Relaxed structures: Mo2SSe2Te

A uniaxial stress strained Mo2SSe2Te along [0001]. Positive strain is tensile. The atoms and the rest of the lattice relaxed, so that the only stress is the imposed one.

Mo2SSe2Te (P3m1), -0.75% uniaxial strain along [0001], relaxed in PBE+D3(BJ) (GPAW):
{"group": "P3m1", "cell": {"a": 3.294, "c": 12.699}, "sites": [["Mo", "1a", 0, 0, 0.737], ["Mo", "1c", "2/3", "1/3", 0.261], ["S", "1a", 0, 0, 0.3794], ["Se", "1a", 0, 0, 0.1288], ["Se", "1c", "2/3", "1/3", 0.6069], ["Te", "1c", "2/3", "1/3", 0.8869]]}

Mo2SSe2Te (P3m1), -1.5% uniaxial strain along [0001], relaxed in PBE+D3(BJ) (GPAW):
{"group": "P3m1", "cell": {"a": 3.296, "c": 12.603}, "sites": [["Mo", "1a", 0, 0, 0.7369], ["Mo", "1c", "2/3", "1/3", 0.2611], ["S", "1a", 0, 0, 0.3802], ["Se", "1a", 0, 0, 0.128], ["Se", "1c", "2/3", "1/3", 0.6061], ["Te", "1c", "2/3", "1/3", 0.8877]]}

Mo2SSe2Te (P3m1), -2.25% uniaxial strain along [0001], relaxed in PBE+D3(BJ) (GPAW):
{"group": "P3m1", "cell": {"a": 3.298, "c": 12.507}, "sites": [["Mo", "1a", 0, 0, 0.7368], ["Mo", "1c", "2/3", "1/3", 0.2611], ["S", "1a", 0, 0, 0.381], ["Se", "1a", 0, 0, 0.1273], ["Se", "1c", "2/3", "1/3", 0.6052], ["Te", "1c", "2/3", "1/3", 0.8885]]}

Mo2SSe2Te (P3m1), -2.25% uniaxial strain along [0001], other dimensions held, relaxed in PBE+D3(BJ) (GPAW):
{"group": "P3m1", "cell": {"a": 3.292, "c": 12.507}, "sites": [["Mo", "1a", 0, 0, 0.7368], ["Mo", "1c", "2/3", "1/3", 0.2611], ["S", "1a", 0, 0, 0.3812], ["Se", "1a", 0, 0, 0.1272], ["Se", "1c", "2/3", "1/3", 0.605], ["Te", "1c", "2/3", "1/3", 0.8887]]}
